Relaxed structures: HfSiC2

In strained HfSiC2, one Hf atom in 7 was replaced by Y, Nb or Bi. All runs used one cell of 28 atoms, in which the atoms and the lattice normal to the strained plane relaxed.

Y substituting for Hf in HfSiC2 (R3m), under +2.25% of biaxial strain in the (0001) plane (on the ordered crystal's own axes), 1 in 7, spin-polarized, relaxed in PBE (VASP):
{"group": "R3", "cell": {"a": 8.954, "c": 16.747}, "sites": [["C", "3a", 0, 0, 0.1661], ["C", "3a", 0, 0, 0.6307], ["C", "9b", 0.0426, 0.2398, 0.2998], ["C", "9b", 0.0471, 0.2371, 0.8171], ["C", "9b", 0.1325, 0.7163, 0.6313], ["C", "9b", 0.1446, 0.7179, 0.1491], ["Hf", "9b", 0.0478, 0.2355, 0.6837], ["Hf", "9b", 0.1416, 0.7097, 0.0162], ["Si", "3a", 0, 0, 0.5176], ["Si", "9b", 0.0474, 0.2463, 0.1876], ["Si", "9b", 0.1403, 0.713, 0.5193], ["Y", "3a", 0, 0, 0.0234]]}

Y substituting for Hf in HfSiC2 (R3m), under +2.25% of biaxial strain in the (0001) plane (on the ordered crystal's own axes), 1 in 7, spin-polarized, relaxed in r2SCAN (VASP):
{"group": "R3", "cell": {"a": 8.954, "c": 16.613}, "sites": [["C", "3a", 0, 0, 0.167], ["C", "3a", 0, 0, 0.6311], ["C", "9b", 0.0429, 0.2397, 0.2999], ["C", "9b", 0.0467, 0.237, 0.8169], ["C", "9b", 0.1322, 0.7164, 0.6317], ["C", "9b", 0.1449, 0.7181, 0.1488], ["Hf", "9b", 0.0478, 0.2354, 0.6831], ["Hf", "9b", 0.1416, 0.7099, 0.0154], ["Si", "3a", 0, 0, 0.5179], ["Si", "9b", 0.0478, 0.2483, 0.1878], ["Si", "9b", 0.1401, 0.7128, 0.5197], ["Y", "3a", 0, 0, 0.0236]]}

Nb substituting for Hf in HfSiC2 (R3m), under +2.25% of biaxial strain in the (0001) plane (on the ordered crystal's own axes), 1 in 7, spin-polarized, relaxed in PBE (VASP):
{"group": "R3", "cell": {"a": 8.954, "c": 16.533}, "sites": [["C", "3a", 0, 0, 0.1487], ["C", "3a", 0, 0, 0.6348], ["C", "9b", 0.0469, 0.2383, 0.8177], ["C", "9b", 0.0516, 0.2387, 0.3006], ["C", "9b", 0.1417, 0.7122, 0.1517], ["C", "9b", 0.1523, 0.7116, 0.6343], ["Hf", "9b", 0.0487, 0.24, 0.6838], ["Hf", "9b", 0.1438, 0.718, 0.0175], ["Nb", "3a", 0, 0, 0.018], ["Si", "3a", 0, 0, 0.52], ["Si", "9b", 0.0495, 0.2398, 0.1859], ["Si", "9b", 0.1443, 0.7139, 0.5182]]}

Nb substituting for Hf in HfSiC2 (R3m), under +2.25% of biaxial strain in the (0001) plane (on the ordered crystal's own axes), 1 in 7, spin-polarized, relaxed in r2SCAN (VASP):
{"group": "R3", "cell": {"a": 8.954, "c": 16.414}, "sites": [["C", "3a", 0, 0, 0.1493], ["C", "3a", 0, 0, 0.6351], ["C", "9b", 0.0468, 0.2382, 0.8175], ["C", "9b", 0.0512, 0.2386, 0.301], ["C", "9b", 0.1418, 0.7125, 0.1515], ["C", "9b", 0.1507, 0.712, 0.6344], ["Hf", "9b", 0.0484, 0.2397, 0.6833], ["Hf", "9b", 0.1438, 0.7176, 0.017], ["Nb", "3a", 0, 0, 0.0177], ["Si", "3a", 0, 0, 0.5202], ["Si", "9b", 0.0495, 0.24, 0.1862], ["Si", "9b", 0.1442, 0.7139, 0.5182]]}

Bi substituting for Hf in HfSiC2 (R3m), under +2.25% of biaxial strain in the (0001) plane (on the ordered crystal's own axes), 1 in 7, spin-polarized, relaxed in PBE (VASP):
{"group": "R3", "cell": {"a": 8.954, "c": 16.801}, "sites": [["Bi", "3a", 0, 0, 0.0187], ["C", "3a", 0, 0, 0.1594], ["C", "3a", 0, 0, 0.6331], ["C", "9b", 0.0444, 0.2384, 0.3007], ["C", "9b", 0.0476, 0.2385, 0.8174], ["C", "9b", 0.1312, 0.7164, 0.6292], ["C", "9b", 0.1443, 0.717, 0.1512], ["Hf", "9b", 0.0456, 0.2351, 0.6847], ["Hf", "9b", 0.1441, 0.7114, 0.018], ["Si", "3a", 0, 0, 0.5191], ["Si", "9b", 0.0473, 0.2426, 0.1882], ["Si", "9b", 0.1411, 0.7137, 0.5172]]}

Bi substituting for Hf in HfSiC2 (R3m), under +2.25% of biaxial strain in the (0001) plane (on the ordered crystal's own axes), 1 in 7, spin-polarized, relaxed in r2SCAN (VASP):
{"group": "R3", "cell": {"a": 8.954, "c": 16.656}, "sites": [["Bi", "3a", 0, 0, 0.0182], ["C", "3a", 0, 0, 0.1594], ["C", "3a", 0, 0, 0.6333], ["C", "9b", 0.0445, 0.2385, 0.3011], ["C", "9b", 0.0475, 0.2384, 0.8172], ["C", "9b", 0.1314, 0.7166, 0.6295], ["C", "9b", 0.1442, 0.7172, 0.1511], ["Hf", "9b", 0.0456, 0.2347, 0.6843], ["Hf", "9b", 0.1444, 0.7116, 0.0176], ["Si", "3a", 0, 0, 0.5191], ["Si", "9b", 0.0474, 0.2429, 0.1886], ["Si", "9b", 0.1408, 0.7135, 0.5172]]}
